Computed properties of Ag2InAlS2Se2 (P1)

Ag2InAlS2Se2 was modelled from Cu2InAlS2Se2 (P1) by replacing Cu by Ag.

How was it computed?
HSE06: hybrid DFT (our DFT code), gave the structure
r2SCAN: meta-GGA DFT (our DFT code), relaxed for itself
r2SCAN+SOC: meta-GGA DFT (our DFT code), at the HSE06 geometry

Computing times, on virtual CPUs of a shared AMD EPYC server
Method | k-points | One run
HSE06 (our DFT code) | 4×4×3 | 2 min on 2 CPUs
r2SCAN (our DFT code) | 6×6×5 | 3.9 min on 1 CPU
r2SCAN+SOC (our DFT code) | 6×6×5 | 2.9 min on 4 CPUs
HISS (our DFT code) | 3×3×3 | 2.4 min on 1 CPU
One run is the wall time to compute the 8-atom cell from scratch, at fixed geometry with those k-points, plus any analysis of its bands, orbitals and charges, which differs between methods. Semilocal runs correct the energies, forces and stresses of HSE06 (our DFT code) and HISS (our DFT code) for a coarse k-mesh, and a single run's time leaves them out.

The formation energy's elemental references include the S8 molecule.

What does the calculation predict?
Property | HSE06 | r2SCAN | r2SCAN+SOC
Band gap (eV) | 1.91 | 1.31 | 1.30
Formation energy (eV/atom) | −0.695 | −0.698 | n/a
Volume per atom (Å³) | 24.71 | 24.50 | n/a
Harmonic-mean electron mass (m_e) | n/a | 0.165 | 0.164
Harmonic-mean hole mass (m_e) | n/a | 0.51 | 0.49

In HSE06 the gap is direct. LDA in the program GPAW disagrees on the band gap, giving 0.64 eV. Local-orbital rev-vdW-DF2 in the program CP2K disagrees on the band gap, giving 0.69 eV.

What is known of its stability?
At 0 K, HSE06 finds no imaginary vibration at the zone centre.

Where are the atoms?
data_Ag2InAlS2Se2
_symmetry_space_group_name_H-M 'P1'
_symmetry_Int_Tables_number 1
_cell_length_a 5.96
_cell_length_b 5.961
_cell_length_c 6.929
_cell_angle_alpha 115.09
_cell_angle_beta 114.73
_cell_angle_gamma 90.05
loop_
_atom_site_label
_atom_site_fract_x
_atom_site_fract_y
_atom_site_fract_z
Al1 0.4996 0.539 0.0006
S1 0.5991 0.6488 0.7662
S2 0.3868 0.864 0.2382
Ag1 0.0035 0.0013 0.9993
Ag2 0.7246 0.2788 0.4999
Se1 0.8532 0.4157 0.2334
Se2 0.1517 0.1782 0.7629
In1 0.255 0.7763 0.5005